Relaxed structures: Pb4GeSi7

Hydrostatic pressure was applied to Pb4GeSi7. The atoms and the lattice relaxed at each pressure.

Pb4GeSi7 (P3m1), unstable to distortion according to a learned potential, relaxed in r2SCAN (VASP) (doubtful: the cell's symmetry or starting geometry may have kept it from a lower structure):
{"group": "P3m1", "cell": {"a": 3.8, "c": 25.229}, "sites": [["Ge", "1b", "1/3", "2/3", 0.8187], ["Pb", "1a", 0, 0, 0.1726], ["Pb", "1a", 0, 0, 0.7461], ["Pb", "1c", "2/3", "1/3", 0.0554], ["Pb", "1c", "2/3", "1/3", 0.5456], ["Si", "1a", 0, 0, 0.2833], ["Si", "1a", 0, 0, 0.6091], ["Si", "1b", "1/3", "2/3", 0.3137], ["Si", "1b", "1/3", "2/3", 0.408], ["Si", "1b", "1/3", "2/3", 0.9143], ["Si", "1c", "2/3", "1/3", 0.4385], ["Si", "1c", "2/3", "1/3", 0.9447]]}

Pb4GeSi7 (P3m1), unstable to distortion according to a learned potential, relaxed in PBEsol (Quantum ESPRESSO):
{"group": "P3m1", "cell": {"a": 3.763, "c": 24.862}, "sites": [["Ge", "1b", "1/3", "2/3", 0.8172], ["Pb", "1a", 0, 0, 0.1696], ["Pb", "1a", 0, 0, 0.7403], ["Pb", "1c", "2/3", "1/3", 0.0579], ["Pb", "1c", "2/3", "1/3", 0.5482], ["Si", "1a", 0, 0, 0.2812], ["Si", "1a", 0, 0, 0.6145], ["Si", "1b", "1/3", "2/3", 0.3129], ["Si", "1b", "1/3", "2/3", 0.408], ["Si", "1b", "1/3", "2/3", 0.9145], ["Si", "1c", "2/3", "1/3", 0.4398], ["Si", "1c", "2/3", "1/3", 0.946]]}

Pb4GeSi7 (P3m1), at 2 GPa, relaxed in r2SCAN (VASP) (doubtful: the cell's symmetry or starting geometry may have kept it from a lower structure):
{"group": "P3m1", "cell": {"a": 3.756, "c": 24.742}, "sites": [["Ge", "1b", "1/3", "2/3", 0.8169], ["Pb", "1a", 0, 0, 0.1704], ["Pb", "1a", 0, 0, 0.742], ["Pb", "1c", "2/3", "1/3", 0.0568], ["Pb", "1c", "2/3", "1/3", 0.5482], ["Si", "1a", 0, 0, 0.2821], ["Si", "1a", 0, 0, 0.6128], ["Si", "1b", "1/3", "2/3", 0.3133], ["Si", "1b", "1/3", "2/3", 0.4087], ["Si", "1b", "1/3", "2/3", 0.9138], ["Si", "1c", "2/3", "1/3", 0.4401], ["Si", "1c", "2/3", "1/3", 0.9449]]}

Pb4GeSi7 (P3m1), at 2 GPa, relaxed in PBEsol (Quantum ESPRESSO):
{"group": "P3m1", "cell": {"a": 3.714, "c": 24.566}, "sites": [["Ge", "1b", "1/3", "2/3", 0.8164], ["Pb", "1a", 0, 0, 0.1687], ["Pb", "1a", 0, 0, 0.7374], ["Pb", "1c", "2/3", "1/3", 0.0585], ["Pb", "1c", "2/3", "1/3", 0.5493], ["Si", "1a", 0, 0, 0.2802], ["Si", "1a", 0, 0, 0.6166], ["Si", "1b", "1/3", "2/3", 0.3127], ["Si", "1b", "1/3", "2/3", 0.4083], ["Si", "1b", "1/3", "2/3", 0.9143], ["Si", "1c", "2/3", "1/3", 0.4409], ["Si", "1c", "2/3", "1/3", 0.9465]]}

Pb4GeSi7 (P3m1), at 4 GPa, relaxed in r2SCAN (VASP) (doubtful: the cell's symmetry or starting geometry may have kept it from a lower structure):
{"group": "P3m1", "cell": {"a": 3.713, "c": 24.461}, "sites": [["Ge", "1b", "1/3", "2/3", 0.8163], ["Pb", "1a", 0, 0, 0.1694], ["Pb", "1a", 0, 0, 0.7396], ["Pb", "1c", "2/3", "1/3", 0.0574], ["Pb", "1c", "2/3", "1/3", 0.5493], ["Si", "1a", 0, 0, 0.2812], ["Si", "1a", 0, 0, 0.6149], ["Si", "1b", "1/3", "2/3", 0.3132], ["Si", "1b", "1/3", "2/3", 0.4088], ["Si", "1b", "1/3", "2/3", 0.9137], ["Si", "1c", "2/3", "1/3", 0.4409], ["Si", "1c", "2/3", "1/3", 0.9453]]}

Pb4GeSi7 (P3m1), at 4 GPa, relaxed in PBEsol (Quantum ESPRESSO):
{"group": "P3m1", "cell": {"a": 3.67, "c": 24.36}, "sites": [["Ge", "1b", "1/3", "2/3", 0.8162], ["Pb", "1a", 0, 0, 0.1681], ["Pb", "1a", 0, 0, 0.7361], ["Pb", "1c", "2/3", "1/3", 0.0589], ["Pb", "1c", "2/3", "1/3", 0.5498], ["Si", "1a", 0, 0, 0.2793], ["Si", "1a", 0, 0, 0.6181], ["Si", "1b", "1/3", "2/3", 0.3126], ["Si", "1b", "1/3", "2/3", 0.4082], ["Si", "1b", "1/3", "2/3", 0.9141], ["Si", "1c", "2/3", "1/3", 0.4415], ["Si", "1c", "2/3", "1/3", 0.9471]]}

Pb4GeSi7 (P3m1), at 8 GPa, relaxed in r2SCAN (VASP):
{"group": "P3m1", "cell": {"a": 3.779, "c": 22.644}, "sites": [["Ge", "1b", "1/3", "2/3", 0.797], ["Pb", "1a", 0, 0, 0.1668], ["Pb", "1a", 0, 0, 0.7355], ["Pb", "1c", "2/3", "1/3", 0.0519], ["Pb", "1c", "2/3", "1/3", 0.5669], ["Si", "1a", 0, 0, 0.2859], ["Si", "1a", 0, 0, 0.623], ["Si", "1b", "1/3", "2/3", 0.318], ["Si", "1b", "1/3", "2/3", 0.4203], ["Si", "1b", "1/3", "2/3", 0.9001], ["Si", "1c", "2/3", "1/3", 0.4525], ["Si", "1c", "2/3", "1/3", 0.9319]]}

Pb4GeSi7 (P3m1), at 8 GPa, relaxed in PBEsol (Quantum ESPRESSO) (doubtful: it relaxed to a cell whose proportions differ from the given one's by over 8%):
{"group": "P3m1", "cell": {"a": 3.59, "c": 24.117}, "sites": [["Ge", "1b", "1/3", "2/3", 0.816], ["Pb", "1a", 0, 0, 0.1669], ["Pb", "1a", 0, 0, 0.735], ["Pb", "1c", "2/3", "1/3", 0.059], ["Pb", "1c", "2/3", "1/3", 0.5505], ["Si", "1a", 0, 0, 0.2772], ["Si", "1a", 0, 0, 0.6205], ["Si", "1b", "1/3", "2/3", 0.3126], ["Si", "1b", "1/3", "2/3", 0.4078], ["Si", "1b", "1/3", "2/3", 0.9135], ["Si", "1c", "2/3", "1/3", 0.4428], ["Si", "1c", "2/3", "1/3", 0.9481]]}
